Relaxed structures: Ba5Ta4O15

In Ba5Ta4O15, one Ta atom in 4 (3-fold site) was replaced by Zr or Ru. All runs used one cell of 24 atoms, in which the atoms and the lattice relaxed.

Ba5Ta4O15 (P-3m1), relaxed in r2SCAN+D3(BJ)-ATM (our DFT code):
{"group": "P-3m1", "cell": {"a": 5.787, "c": 11.811}, "sites": [["Ba", "1a", 0, 0, 0], ["Ba", "2d", "1/3", "2/3", 0.2116], ["Ba", "2d", "1/3", "2/3", 0.5682], ["O", "3e", 0, 0.5, 0], ["O", "6i", 0.1636, 0.3273, 0.3864], ["O", "6i", 0.1687, 0.3375, 0.809], ["Ta", "2c", 0, 0, 0.3142], ["Ta", "2d", "1/3", "2/3", 0.896]]}

Ba5Ta4O15 (P-3m1), relaxed in HISS (our DFT code):
{"group": "P-3m1", "cell": {"a": 5.77, "c": 11.815}, "sites": [["Ba", "1a", 0, 0, 0], ["Ba", "2d", "1/3", "2/3", 0.212], ["Ba", "2d", "1/3", "2/3", 0.5656], ["O", "3e", 0, 0.5, 0], ["O", "6i", 0.1629, 0.3258, 0.3846], ["O", "6i", 0.1689, 0.3379, 0.8103], ["Ta", "2c", 0, 0, 0.3124], ["Ta", "2d", "1/3", "2/3", 0.8966]]}

Zr substituting for Ta (3-fold site) in Ba5Ta4O15 (P-3m1), 1 in 4, spin-polarized, relaxed in r2SCAN (our DFT code):
24
Lattice="5.8207 0 0 -2.9104 5.0409 0 0 0 11.9753" pbc="T T T"
Ta 2.91 1.68 1.197
O 1.495 0.863 2.236
O 4.326 0.863 2.236
O 2.91 3.315 2.236
Ba 0 3.361 2.504
Zr 0 0 3.667
O 0 1.706 4.688
O -1.433 4.188 4.688
O 1.433 4.188 4.688
Ba 2.91 1.68 5.232
Ba 0 3.361 6.823
O 1.423 0.822 7.387
O 4.398 0.822 7.387
O 2.91 3.398 7.387
Ta 0 0 8.235
Ba 2.91 1.68 9.441
O 0 1.703 9.7
O -1.435 4.189 9.7
O 1.435 4.189 9.7
Ta 0 3.361 10.718
Ba 0 0 11.944
O -1.45 2.523 11.954
O 1.45 2.523 11.954
O 0 5.035 11.954

Zr substituting for Ta (3-fold site) in Ba5Ta4O15 (P-3m1), 1 in 4, spin-polarized, relaxed in PBEsol (our DFT code):
24
Lattice="5.7835 0 0 -2.8917 5.0086 0 0 0 11.8731" pbc="T T T"
Ta 2.892 1.67 1.196
O 1.475 0.851 2.227
O 4.309 0.851 2.227
O 2.892 3.306 2.227
Ba 0 3.339 2.503
Zr 0 0 3.667
O 0 1.716 4.654
O -1.406 4.151 4.654
O 1.406 4.151 4.654
Ba 2.892 1.67 5.191
Ba 0 3.339 6.764
O 1.427 0.824 7.305
O 4.357 0.824 7.305
O 2.892 3.361 7.305
Ta 0 0 8.158
Ba 2.892 1.67 9.348
O 0 1.681 9.605
O -1.436 4.168 9.605
O 1.436 4.168 9.605
Ta 0 3.339 10.627
Ba 0 0 11.849
O -1.441 2.507 11.849
O 1.441 2.507 11.849
O 0 5.003 11.849

Zr substituting for Ta (3-fold site) in Ba5Ta4O15 (P-3m1), 1 in 4, spin-polarized, relaxed in r2SCAN+D3(BJ)-ATM (our DFT code):
24
Lattice="5.8081 0 0 -2.9041 5.03 0 0 0 11.935" pbc="T T T"
Ta 2.904 1.677 1.195
O 1.49 0.86 2.233
O 4.318 0.86 2.233
O 2.904 3.309 2.233
Ba 0 3.353 2.498
Zr 0 0 3.661
O 0 1.706 4.679
O -1.427 4.177 4.679
O 1.427 4.177 4.679
Ba 2.904 1.677 5.21
Ba 0 3.353 6.808
O 1.423 0.822 7.354
O 4.385 0.822 7.354
O 2.904 3.387 7.354
Ta 0 0 8.201
Ba 2.904 1.677 9.407
O 0 1.697 9.662
O -1.434 4.181 9.662
O 1.434 4.181 9.662
Ta 0 3.353 10.68
Ba 0 0 11.904
O -1.447 2.518 11.914
O 1.447 2.518 11.914
O 0 5.024 11.914

Zr substituting for Ta (3-fold site) in Ba5Ta4O15 (P-3m1), 1 in 4, spin-polarized, relaxed in HSE06 (VASP):
24
Lattice="5.8041 0 0 -2.902 5.0265 0 0 0 11.9973" pbc="T T T"
Ta 2.902 1.675 1.192
O 1.489 0.859 2.23
O 4.315 0.859 2.23
O 2.902 3.308 2.23
Ba 0 3.351 2.504
Zr 0 0 3.647
O 0 1.695 4.687
O -1.434 4.179 4.687
O 1.434 4.179 4.687
Ba 2.902 1.675 5.27
Ba 0 3.351 6.816
O 1.42 0.82 7.414
O 4.384 0.82 7.414
O 2.902 3.387 7.414
Ta 0 0 8.268
Ba 2.902 1.675 9.453
O 0 1.697 9.728
O -1.433 4.178 9.728
O 1.433 4.178 9.728
Ta 0 3.351 10.745
Ba 0 0 11.963
O -1.446 2.516 11.976
O 1.446 2.516 11.976
O 0 5.021 11.976

Ru substituting for Ta (3-fold site) in Ba5Ta4O15 (P-3m1), 1 in 4, spin-polarized, relaxed in r2SCAN (our DFT code):
24
Lattice="5.782 0 0 -2.891 5.0074 0 0 0 11.7865" pbc="T T T"
Ba 0 0 0.027
O -1.444 2.505 0.013
O 1.444 2.505 0.013
O 0 5.005 0.013
Ta 2.891 1.669 1.249
O 1.476 0.852 2.285
O 4.306 0.852 2.285
O 2.891 3.303 2.285
Ba 0 3.338 2.499
Ru 0 0 3.628
O 0 1.596 4.541
O -1.509 4.21 4.541
O 1.509 4.21 4.541
Ba 2.891 1.669 5.023
Ba 0 3.338 6.712
O 1.421 0.82 7.222
O 4.361 0.82 7.222
O 2.891 3.367 7.222
Ta 0 0 8.075
Ba 2.891 1.669 9.294
O 0 1.691 9.535
O -1.427 4.162 9.535
O 1.427 4.162 9.535
Ta 0 3.338 10.57

Ru substituting for Ta (3-fold site) in Ba5Ta4O15 (P-3m1), 1 in 4, spin-polarized, relaxed in PBEsol (our DFT code):
24
Lattice="5.7421 0 0 -2.871 4.9728 0 0 0 11.6889" pbc="T T T"
Ba 0 0 0.028
O -1.434 2.487 0.018
O 1.434 2.487 0.018
O 0 4.971 0.018
Ta 2.871 1.658 1.243
O 1.455 0.84 2.282
O 4.287 0.84 2.282
O 2.871 3.293 2.282
Ba 0 3.315 2.501
Ru 0 0 3.591
O 0 1.595 4.516
O -1.49 4.175 4.516
O 1.49 4.175 4.516
Ba 2.871 1.658 4.98
Ba 0 3.315 6.635
O 1.425 0.822 7.144
O 4.318 0.822 7.144
O 2.871 3.328 7.144
Ta 0 0 7.998
Ba 2.871 1.658 9.199
O 0 1.667 9.45
O -1.427 4.139 9.45
O 1.427 4.139 9.45
Ta 0 3.315 10.482

Ru substituting for Ta (3-fold site) in Ba5Ta4O15 (P-3m1), 1 in 4, spin-polarized, relaxed in r2SCAN+D3(BJ)-ATM (our DFT code):
24
Lattice="5.7696 0 0 -2.8848 4.9966 0 0 0 11.7491" pbc="T T T"
Ba 0 0 0.027
O -1.441 2.499 0.013
O 1.441 2.499 0.013
O 0 4.995 0.013
Ta 2.885 1.666 1.246
O 1.471 0.849 2.282
O 4.298 0.849 2.282
O 2.885 3.298 2.282
Ba 0 3.331 2.495
Ru 0 0 3.621
O 0 1.595 4.533
O -1.503 4.199 4.533
O 1.503 4.199 4.533
Ba 2.885 1.666 5.006
Ba 0 3.331 6.69
O 1.421 0.82 7.192
O 4.349 0.82 7.192
O 2.885 3.356 7.192
Ta 0 0 8.043
Ba 2.885 1.666 9.262
O 0 1.685 9.501
O -1.426 4.154 9.501
O 1.426 4.154 9.501
Ta 0 3.331 10.534

Ru substituting for Ta (3-fold site) in Ba5Ta4O15 (P-3m1), 1 in 4, spin-polarized, relaxed in HISS (our DFT code):
24
Lattice="5.7493 0 0 -2.8747 4.979 0 0 0 11.7516" pbc="T T T"
Ba 0 0 0.025
O -1.435 2.491 0.014
O 1.435 2.491 0.014
O 0 4.976 0.014
Ta 2.875 1.66 1.247
O 1.466 0.846 2.269
O 4.283 0.846 2.269
O 2.875 3.286 2.269
Ba 0 3.319 2.496
Ru 0 0 3.61
O 0 1.569 4.506
O -1.516 4.194 4.506
O 1.516 4.194 4.506
Ba 2.875 1.66 5.039
Ba 0 3.319 6.668
O 1.41 0.814 7.215
O 4.339 0.814 7.215
O 2.875 3.351 7.215
Ta 0 0 8.067
Ba 2.875 1.66 9.261
O 0 1.681 9.516
O -1.419 4.139 9.516
O 1.419 4.139 9.516
Ta 0 3.319 10.545

Ru substituting for Ta (3-fold site) in Ba5Ta4O15 (P-3m1), 1 in 4, spin-polarized, relaxed in HSE06 (our DFT code):
24
Lattice="5.7701 0 0 -2.8851 4.9971 0 0 0 11.7966" pbc="T T T"
Ba 0 0 0.027
O -1.44 2.5 0.014
O 1.44 2.5 0.014
O 0 4.994 0.014
Ta 2.885 1.666 1.25
O 1.472 0.85 2.278
O 4.298 0.85 2.278
O 2.885 3.297 2.278
Ba 0 3.331 2.502
Ru 0 0 3.622
O 0 1.581 4.525
O -1.516 4.207 4.525
O 1.516 4.207 4.525
Ba 2.885 1.666 5.043
Ba 0 3.331 6.71
O 1.416 0.817 7.241
O 4.354 0.817 7.241
O 2.885 3.362 7.241
Ta 0 0 8.096
Ba 2.885 1.666 9.3
O 0 1.688 9.552
O -1.423 4.153 9.552
O 1.423 4.153 9.552
Ta 0 3.331 10.586
